Relaxed structures: FeCo2Ni

Biaxial strain was applied to FeCo2Ni in the (001) plane. Positive strain is tensile. Indices refer to the conventional cell of the ordered crystal (Cmmm). On the tetragonal axes of the simpler crystal in which Fe and Ni aren't told apart, (001) is of the type {100}. The atoms and the rest of the lattice relaxed, so that the only stress is the imposed one.

FeCo2Ni (Cmmm), -0.5% biaxial strain in the (001) plane, spin-polarized, relaxed in PBE (VASP):
{"group": "Cmmm", "cell": {"a": 4.97, "b": 7.101, "c": 2.498}, "sites": [["Co", "4f", 0.25, 0.25, 0.5], ["Fe", "2a", 0, 0, 0], ["Ni", "2b", 0, 0.5, 0]]}

FeCo2Ni (Cmmm), -1% biaxial strain in the (001) plane, spin-polarized, relaxed in PBE (VASP):
{"group": "Cmmm", "cell": {"a": 4.945, "b": 7.065, "c": 2.51}, "sites": [["Co", "4f", 0.25, 0.25, 0.5], ["Fe", "2a", 0, 0, 0], ["Ni", "2b", 0, 0.5, 0]]}

FeCo2Ni (Cmmm), -1.5% biaxial strain in the (001) plane, spin-polarized, relaxed in PBE (VASP):
{"group": "Cmmm", "cell": {"a": 4.92, "b": 7.029, "c": 2.523}, "sites": [["Co", "4f", 0.25, 0.25, 0.5], ["Fe", "2a", 0, 0, 0], ["Ni", "2b", 0, 0.5, 0]]}

FeCo2Ni (Cmmm), -1.5% biaxial strain in the (001) plane, other dimensions held, spin-polarized, relaxed in PBE (VASP):
{"group": "Cmmm", "cell": {"a": 4.92, "b": 7.029, "c": 2.488}, "sites": [["Co", "4f", 0.25, 0.25, 0.5], ["Fe", "2a", 0, 0, 0], ["Ni", "2b", 0, 0.5, 0]]}
